Crystal record: KScZr2O6 (P4/mmm)

The starting structure is that of BaTaO3 (Pm-3m), with Ta replaced by Zr and Ba replaced by equal parts of K and Sc in one ordered arrangement.

We optimised the atoms and lattice with plane-wave PBEsol in VASP, keeping the symmetry. We then ran r2SCAN (VASP) on the result. For comparison we relaxed it with the machine-learned potential MACE-MPA-0.

Computing times, on virtual CPUs of a shared server
Method | k-points | One run
PBEsol (VASP) | 8×8×4 | 3.7 min on 1 CPU
r2SCAN (VASP) | 8×8×4 | 3.8 min on 2 CPUs
MACE-MPA-0 | n/a | under 1 s on 1 CPU
One run is the wall time to compute the 10-atom cell from scratch, at fixed geometry with those k-points, plus any analysis of its bands, orbitals and charges, which differs between methods.

A machine-learned potential finds that this structure, once disturbed, distorts and gains at least 240 meV per atom.

Band gap (eV): PBEsol gives 1.68, r2SCAN gives 2.05
Formation energy (eV/atom): PBEsol gives −2.963, MACE-MPA-0 gives −2.940
Volume per atom (Å³): PBEsol gives 13.36, MACE-MPA-0 gives 14.10

In PBEsol the gap is indirect; the valence edge is mainly O p; the conduction edge is mainly Sc d.

At 0 K, MACE-MPA-0 finds it unstable, with imaginary vibration at the zone centre (down to 315i cm⁻¹).

The crystal is tetragonal (P4/mmm). Its primitive cell in JSON:
{"lattice_angstrom": [[4.0367, 0.0, 0.0], [0.0, 4.0367, 0.0], [0.0, 0.0, 8.1997]], "species": ["O", "O", "O", "O", "O", "O", "K", "Sc", "Zr", "Zr"], "fractional": [[0.5, 0.5, 0.0], [0.0, 0.5, 0.1991], [0.5, 0.0, 0.1991], [0.5, 0.5, 0.5], [0.0, 0.5, 0.8009], [0.5, 0.0, 0.8009], [0.0, 0.0, 0.5], [0.0, 0.0, 0.0], [0.5, 0.5, 0.2451], [0.5, 0.5, 0.7549]]}